Relaxed structures: CoPd4Al5

Films of CoPd4Al5 with (101) faces were cut to different thicknesses. Each has the bulk's composition, and bare surfaces. Indices refer to the conventional cell of the ordered crystal (P4/mmm). The in-plane lattice was held at the bulk's, and all atoms relaxed.

The (101) surface of CoPd4Al5 (P4/mmm), 5.8 Å film, spin-polarized, relaxed in PBEsol:
20
Lattice="15.7577 0 0 0 2.9571 0 0 0 18.3017" pbc="T T F"
Al 0.525 1.479 6.505
Pd 9.493 0 6.95
Al 4.192 1.479 6.968
Pd 12.306 0 7.43
Pd 2.256 0 7.701
Co 15.031 0 7.804
Al 7.673 1.479 7.768
Pd 5.678 0 8.387
Al 10.607 1.479 8.614
Al 13.528 1.479 9.028
Al 0.565 1.479 9.274
Al 3.486 1.479 9.688
Pd 8.415 0 9.915
Co 14.819 0 10.498
Al 6.419 1.479 10.534
Pd 11.836 0 10.601
Pd 1.786 0 10.872
Al 9.901 1.479 11.334
Pd 4.599 0 11.352
Al 13.567 1.479 11.796

The (101) surface of CoPd4Al5 (P4/mmm), 5.8 Å film, spin-polarized, relaxed in r2SCAN (doubtful):
20
Lattice="15.4761 0 0 0 3.0015 0 0 0 18.3017" pbc="T T F"
Al 0.636 1.501 6.538
Pd 9.251 0 6.882
Al 4.109 1.501 6.917
Pd 12.08 0 7.386
Pd 2.288 0 7.807
Co 14.813 0 7.784
Al 7.482 1.501 7.784
Pd 5.484 0 8.379
Al 10.362 1.501 8.542
Al 13.295 1.501 8.986
Al 0.546 1.501 9.316
Al 3.478 1.501 9.76
Pd 8.356 0 9.923
Pd 11.552 0 10.495
Co 14.504 0 10.517
Al 6.359 1.501 10.518
Pd 1.76 0 10.915
Pd 4.59 0 11.42
Al 9.731 1.501 11.385
Al 13.204 1.501 11.764

The (101) surface of CoPd4Al5 (P4/mmm), 8.7 Å film, spin-polarized, relaxed in PBEsol:
30
Lattice="15.7577 0 0 0 2.9571 0 0 0 21.2064" pbc="T T F"
Pd 9.418 0 6.671
Al 0.642 1.479 6.668
Al 4.264 1.479 7.141
Pd 12.329 0 7.273
Al 7.635 1.479 7.586
Co 15.054 0 7.876
Pd 2.31 0 7.971
Al 10.557 1.479 8.31
Pd 5.793 0 8.626
Al 13.47 1.479 8.955
Al 0.473 1.479 9.39
Pd 8.682 0 9.664
Al 3.702 1.479 9.794
Pd 11.621 0 10.247
Co 14.647 0 10.603
Al 6.769 1.479 10.603
Pd 1.916 0 10.959
Al 9.835 1.479 11.413
Pd 4.855 0 11.542
Al 13.064 1.479 11.816
Al 0.067 1.479 12.251
Pd 7.744 0 12.58
Al 2.981 1.479 12.897
Pd 11.227 0 13.235
Co 14.241 0 13.331
Al 5.902 1.479 13.621
Pd 1.208 0 13.933
Al 9.273 1.479 14.066
Pd 4.119 0 14.535
Al 12.895 1.479 14.538

The (101) surface of CoPd4Al5 (P4/mmm), 8.7 Å film, spin-polarized, relaxed in r2SCAN (doubtful):
30
Lattice="15.4761 0 0 0 3.0015 0 0 0 21.2064" pbc="T T F"
Pd 9.23 0 6.624
Al 0.703 1.501 6.625
Al 4.207 1.501 7.137
Pd 12.128 0 7.237
Al 7.484 1.501 7.565
Co 14.809 0 7.81
Pd 2.308 0 7.968
Al 10.368 1.501 8.267
Pd 5.676 0 8.621
Al 13.252 1.501 8.942
Al 0.47 1.501 9.369
Pd 8.544 0 9.641
Al 3.628 1.501 9.816
Pd 11.435 0 10.216
Co 14.386 0 10.603
Al 6.648 1.501 10.603
Pd 1.86 0 10.99
Al 9.667 1.501 11.391
Pd 4.751 0 11.566
Al 12.825 1.501 11.837
Al 0.043 1.501 12.264
Pd 7.619 0 12.585
Al 2.927 1.501 12.939
Pd 10.987 0 13.238
Co 13.962 0 13.397
Al 5.811 1.501 13.642
Pd 1.168 0 13.969
Al 9.088 1.501 14.07
Pd 4.065 0 14.582
Al 12.592 1.501 14.582

The (101) surface of CoPd4Al5 (P4/mmm), 11.6 Å film, spin-polarized, relaxed in PBEsol:
40
Lattice="15.7577 0 0 0 2.9571 0 0 0 24.1112" pbc="T T F"
Pd 9.453 0 6.554
Al 0.717 1.479 6.777
Pd 12.403 0 7.215
Al 4.224 1.479 7.158
Al 7.654 1.479 7.452
Co 15.097 0 7.945
Pd 2.335 0 8.132
Al 10.607 1.479 8.183
Pd 5.828 0 8.536
Al 13.474 1.479 8.955
Pd 8.726 0 9.493
Al 0.46 1.479 9.494
Al 3.805 1.479 9.891
Pd 11.618 0 10.165
Al 6.822 1.479 10.486
Co 14.575 0 10.664
Pd 1.935 0 11.059
Al 9.812 1.479 11.296
Pd 5.035 0 11.696
Al 12.982 1.479 11.848
Al 0 1.479 12.263
Pd 7.947 0 12.415
Al 3.17 1.479 12.816
Pd 11.047 0 13.052
Co 14.165 0 13.447
Al 6.16 1.479 13.625
Pd 1.364 0 13.946
Al 9.177 1.479 14.22
Pd 4.256 0 14.618
Al 12.522 1.479 14.617
Al 15.266 1.479 15.156
Pd 7.154 0 15.575
Al 2.375 1.479 15.928
Pd 10.647 0 15.979
Co 13.642 0 16.166
Al 5.328 1.479 16.659
Pd 0.579 0 16.896
Al 8.758 1.479 16.953
Al 12.265 1.479 17.334
Pd 3.529 0 17.557

The (101) surface of CoPd4Al5 (P4/mmm), 11.6 Å film, spin-polarized, relaxed in r2SCAN (doubtful):
40
Lattice="15.4761 0 0 0 3.0015 0 0 0 24.1112" pbc="T T F"
Pd 9.269 0 6.514
Al 0.789 1.501 6.671
Al 4.199 1.501 7.115
Pd 12.2 0 7.171
Al 7.515 1.501 7.463
Co 14.877 0 7.827
Pd 2.35 0 8.073
Al 10.418 1.501 8.148
Pd 5.71 0 8.542
Al 13.289 1.501 8.909
Al 0.491 1.501 9.42
Pd 8.588 0 9.493
Al 3.713 1.501 9.868
Pd 11.457 0 10.114
Al 6.703 1.501 10.506
Co 14.368 0 10.619
Pd 1.87 0 11.067
Al 9.68 1.501 11.271
Pd 4.886 0 11.674
Al 12.774 1.501 11.833
Al 15.452 1.501 12.279
Pd 7.864 0 12.437
Al 3.07 1.501 12.84
Pd 10.88 0 13.044
Co 13.858 0 13.492
Al 6.047 1.501 13.605
Pd 1.293 0 13.997
Al 9.037 1.501 14.243
Pd 4.162 0 14.618
Al 12.259 1.501 14.692
Al 14.937 1.501 15.202
Pd 7.04 0 15.569
Pd 10.4 0 16.039
Al 2.332 1.501 15.964
Co 13.349 0 16.285
Al 5.234 1.501 16.649
Pd 0.55 0 16.94
Al 8.551 1.501 16.996
Al 11.961 1.501 17.44
Pd 3.48 0 17.597
